Relaxed structures: CdIn2O4

In CdIn2O4, a fraction x of the In atoms was replaced by Ga. Every composition used one cell of 14 atoms with 4 of these sites, and the atoms and the lattice relaxed.

CdInGaO4 (Imma), relaxed in PBE:
{"group": "Imma", "cell": {"a": 6.267, "b": 6.488, "c": 9.032}, "sites": [["Cd", "4e", 0, 0.25, 0.3728], ["Ga", "4d", 0.25, 0.25, 0.75], ["In", "4a", 0, 0, 0], ["O", "8h", 0, 0.0407, 0.757], ["O", "8i", 0.2305, 0.25, 0.9736]]}
